Relaxed structures: GaAlBi2

In GaAlBi2, every Bi atom was replaced by N, P, As or Sb. Each began in the structure of GaAlBi2, and the atoms and the lattice relaxed within its symmetry.

GaAlSb2 (P-4m2), held on the lattice of GaAlBi2, relaxed in PBE (VASP):
{"group": "P-4m2", "cell": {"a": 4.573, "c": 6.404}, "sites": [["Al", "1a", 0, 0, 0], ["Ga", "1c", 0.5, 0.5, 0.5], ["Sb", "2g", 0, 0.5, 0.2494]]}
